Relaxed structures: La2Zr2O5Te2

In La2Zr2O5Te2 at 6 GPa, every Te atom was replaced by S or Se. Each began in the structure of La2Zr2O5Te2, and the atoms and the lattice relaxed at 6 GPa within its symmetry.

La2Zr2O5Te2 (I4/mmm), at 6 GPa, relaxed in r2SCANh+SOC:
{"group": "I4/mmm", "cell": {"a": 4.074, "c": 25.541}, "sites": [["La", "4e", 0, 0, 0.3445], ["O", "2a", 0, 0, 0], ["O", "8g", 0, 0.5, 0.0942], ["Te", "4e", 0, 0, 0.2056], ["Zr", "4e", 0, 0, 0.0753]]}

La2Zr2O5S2 (I4/mmm), at 6 GPa, relaxed in HSE06:
{"group": "I4/mmm", "cell": {"a": 3.977, "c": 23.753}, "sites": [["La", "4e", 0, 0, 0.3283], ["O", "2a", 0, 0, 0], ["O", "8g", 0, 0.5, 0.104], ["S", "4e", 0, 0, 0.2053], ["Zr", "4e", 0, 0, 0.0811]]}

La2Zr2O5S2 (I4/mmm), at 6 GPa, relaxed in PBEsol:
{"group": "I4/mmm", "cell": {"a": 3.962, "c": 23.6}, "sites": [["La", "4e", 0, 0, 0.3275], ["O", "2a", 0, 0, 0], ["O", "8g", 0, 0.5, 0.1051], ["S", "4e", 0, 0, 0.2057], ["Zr", "4e", 0, 0, 0.0818]]}

La2Zr2O5S2 (I4/mmm), at 6 GPa, relaxed in r2SCAN:
{"group": "I4/mmm", "cell": {"a": 3.989, "c": 23.853}, "sites": [["La", "4e", 0, 0, 0.3282], ["O", "2a", 0, 0, 0], ["O", "8g", 0, 0.5, 0.104], ["S", "4e", 0, 0, 0.2053], ["Zr", "4e", 0, 0, 0.0811]]}

La2Zr2O5S2 (I4/mmm), at 6 GPa, relaxed in r2SCANh+SOC:
{"group": "I4/mmm", "cell": {"a": 3.983, "c": 23.823}, "sites": [["La", "4e", 0, 0, 0.3283], ["O", "2a", 0, 0, 0], ["O", "8g", 0, 0.5, 0.1039], ["S", "4e", 0, 0, 0.2053], ["Zr", "4e", 0, 0, 0.081]]}

La2Zr2O5Se2 (I4/mmm), at 6 GPa, relaxed in HSE06:
{"group": "I4/mmm", "cell": {"a": 4.013, "c": 24.284}, "sites": [["La", "4e", 0, 0, 0.3337], ["O", "2a", 0, 0, 0], ["O", "8g", 0, 0.5, 0.1007], ["Se", "4e", 0, 0, 0.2059], ["Zr", "4e", 0, 0, 0.0792]]}

La2Zr2O5Se2 (I4/mmm), at 6 GPa, relaxed in PBEsol:
{"group": "I4/mmm", "cell": {"a": 3.997, "c": 24.101}, "sites": [["La", "4e", 0, 0, 0.3329], ["O", "2a", 0, 0, 0], ["O", "8g", 0, 0.5, 0.1018], ["Se", "4e", 0, 0, 0.2065], ["Zr", "4e", 0, 0, 0.08]]}

La2Zr2O5Se2 (I4/mmm), at 6 GPa, relaxed in r2SCAN:
{"group": "I4/mmm", "cell": {"a": 4.026, "c": 24.371}, "sites": [["La", "4e", 0, 0, 0.3335], ["O", "2a", 0, 0, 0], ["O", "8g", 0, 0.5, 0.1007], ["Se", "4e", 0, 0, 0.2057], ["Zr", "4e", 0, 0, 0.0792]]}

La2Zr2O5Se2 (I4/mmm), at 6 GPa, relaxed in r2SCANh+SOC:
{"group": "I4/mmm", "cell": {"a": 4.02, "c": 24.342}, "sites": [["La", "4e", 0, 0, 0.3336], ["O", "2a", 0, 0, 0], ["O", "8g", 0, 0.5, 0.1006], ["Se", "4e", 0, 0, 0.2056], ["Zr", "4e", 0, 0, 0.0791]]}
